Relaxed structures: RbTl3I4

In RbTl3I4, every Tl atom was replaced by K or In. Each began in the structure of RbTl3I4, and the atoms and the lattice relaxed within its symmetry.

RbTl3I4 (Cmmm), relaxed in WC (GPAW):
{"group": "Cmmm", "cell": {"a": 9.877, "b": 13.95, "c": 4.929}, "sites": [["I", "4h", 0.2403, 0.5, 0.5], ["I", "4i", 0, 0.2546, 0], ["Rb", "2a", 0, 0, 0], ["Tl", "2b", 0, 0.5, 0], ["Tl", "4f", 0.25, 0.25, 0.5]]}

RbTl3I4 (Cmmm), relaxed in vdW-DF3-opt1 (Quantum ESPRESSO):
{"group": "Cmmm", "cell": {"a": 9.885, "b": 13.959, "c": 4.93}, "sites": [["I", "4h", 0.2424, 0.5, 0.5], ["I", "4i", 0, 0.2536, 0], ["Rb", "2a", 0, 0, 0], ["Tl", "2b", 0, 0.5, 0], ["Tl", "4f", 0.25, 0.25, 0.5]]}

RbTl3I4 (Cmmm), relaxed in AM05 (SIESTA):
{"group": "Cmmm", "cell": {"a": 10.07, "b": 14.237, "c": 5.035}, "sites": [["I", "4h", 0.2413, 0.5, 0.5], ["I", "4i", 0, 0.2541, 0], ["Rb", "2a", 0, 0, 0], ["Tl", "2b", 0, 0.5, 0], ["Tl", "4f", 0.25, 0.25, 0.5]]}

RbK3I4 (Cmmm), relaxed in PBEsol (VASP):
{"group": "Cmmm", "cell": {"a": 10.027, "b": 14.177, "c": 5.011}, "sites": [["I", "4h", 0.2424, 0.5, 0.5], ["I", "4i", 0, 0.2537, 0], ["K", "2b", 0, 0.5, 0], ["K", "4f", 0.25, 0.25, 0.5], ["Rb", "2a", 0, 0, 0]]}

RbK3I4 (Cmmm), relaxed in WC (GPAW):
{"group": "Cmmm", "cell": {"a": 10.048, "b": 14.206, "c": 5.021}, "sites": [["I", "4h", 0.2423, 0.5, 0.5], ["I", "4i", 0, 0.2537, 0], ["K", "2b", 0, 0.5, 0], ["K", "4f", 0.25, 0.25, 0.5], ["Rb", "2a", 0, 0, 0]]}

RbK3I4 (Cmmm), relaxed in vdW-DF3-opt1 (Quantum ESPRESSO):
{"group": "Cmmm", "cell": {"a": 9.952, "b": 14.066, "c": 4.97}, "sites": [["I", "4h", 0.2418, 0.5, 0.5], ["I", "4i", 0, 0.254, 0], ["K", "2b", 0, 0.5, 0], ["K", "4f", 0.25, 0.25, 0.5], ["Rb", "2a", 0, 0, 0]]}

RbIn3I4 (Cmmm), relaxed in PBEsol (VASP):
{"group": "Cmmm", "cell": {"a": 9.827, "b": 13.877, "c": 4.902}, "sites": [["I", "4h", 0.2393, 0.5, 0.5], ["I", "4i", 0, 0.255, 0], ["In", "2b", 0, 0.5, 0], ["In", "4f", 0.25, 0.25, 0.5], ["Rb", "2a", 0, 0, 0]]}

RbIn3I4 (Cmmm), relaxed in r2SCAN (VASP):
{"group": "Cmmm", "cell": {"a": 10.041, "b": 14.19, "c": 5.016}, "sites": [["I", "4h", 0.2411, 0.5, 0.5], ["I", "4i", 0, 0.2542, 0], ["In", "2b", 0, 0.5, 0], ["In", "4f", 0.25, 0.25, 0.5], ["Rb", "2a", 0, 0, 0]]}

RbIn3I4 (Cmmm), relaxed in WC (GPAW):
{"group": "Cmmm", "cell": {"a": 9.809, "b": 13.848, "c": 4.89}, "sites": [["I", "4h", 0.2388, 0.5, 0.5], ["I", "4i", 0, 0.2553, 0], ["In", "2b", 0, 0.5, 0], ["In", "4f", 0.25, 0.25, 0.5], ["Rb", "2a", 0, 0, 0]]}

RbIn3I4 (Cmmm), relaxed in vdW-DF3-opt1 (Quantum ESPRESSO):
{"group": "Cmmm", "cell": {"a": 9.848, "b": 13.904, "c": 4.909}, "sites": [["I", "4h", 0.2414, 0.5, 0.5], ["I", "4i", 0, 0.254, 0], ["In", "2b", 0, 0.5, 0], ["In", "4f", 0.25, 0.25, 0.5], ["Rb", "2a", 0, 0, 0]]}

RbIn3I4 (Cmmm), relaxed in AM05 (SIESTA):
{"group": "Cmmm", "cell": {"a": 9.99, "b": 14.126, "c": 4.998}, "sites": [["I", "4h", 0.2396, 0.5, 0.5], ["I", "4i", 0, 0.2549, 0], ["In", "2b", 0, 0.5, 0], ["In", "4f", 0.25, 0.25, 0.5], ["Rb", "2a", 0, 0, 0]]}

RbK3I4 (Cmmm), held on the lattice of RbTl3I4, relaxed in HSE06 (VASP):
{"group": "Cmmm", "cell": {"a": 10.176, "b": 14.383, "c": 5.086}, "sites": [["I", "4h", 0.2424, 0.5, 0.5], ["I", "4i", 0, 0.2537, 0], ["K", "2b", 0, 0.5, 0], ["K", "4f", 0.25, 0.25, 0.5], ["Rb", "2a", 0, 0, 0]]}

RbK3I4 (Cmmm), held on the lattice of RbTl3I4, relaxed in PBEsol (VASP):
{"group": "Cmmm", "cell": {"a": 9.896, "b": 13.973, "c": 4.936}, "sites": [["I", "4h", 0.2421, 0.5, 0.5], ["I", "4i", 0, 0.2539, 0], ["K", "2b", 0, 0.5, 0], ["K", "4f", 0.25, 0.25, 0.5], ["Rb", "2a", 0, 0, 0]]}

RbK3I4 (Cmmm), held on the lattice of RbTl3I4, relaxed in r2SCAN (VASP):
{"group": "Cmmm", "cell": {"a": 10.105, "b": 14.279, "c": 5.047}, "sites": [["I", "4h", 0.242, 0.5, 0.5], ["I", "4i", 0, 0.2539, 0], ["K", "2b", 0, 0.5, 0], ["K", "4f", 0.25, 0.25, 0.5], ["Rb", "2a", 0, 0, 0]]}

RbK3I4 (Cmmm), held on the lattice of RbTl3I4, relaxed in WC (GPAW):
{"group": "Cmmm", "cell": {"a": 9.878, "b": 13.951, "c": 4.929}, "sites": [["I", "4h", 0.2419, 0.5, 0.5], ["I", "4i", 0, 0.254, 0], ["K", "2b", 0, 0.5, 0], ["K", "4f", 0.25, 0.25, 0.5], ["Rb", "2a", 0, 0, 0]]}

RbK3I4 (Cmmm), held on the lattice of RbTl3I4, relaxed in vdW-DF3-opt1 (Quantum ESPRESSO):
{"group": "Cmmm", "cell": {"a": 9.884, "b": 13.96, "c": 4.931}, "sites": [["I", "4h", 0.2417, 0.5, 0.5], ["I", "4i", 0, 0.2541, 0], ["K", "2b", 0, 0.5, 0], ["K", "4f", 0.25, 0.25, 0.5], ["Rb", "2a", 0, 0, 0]]}
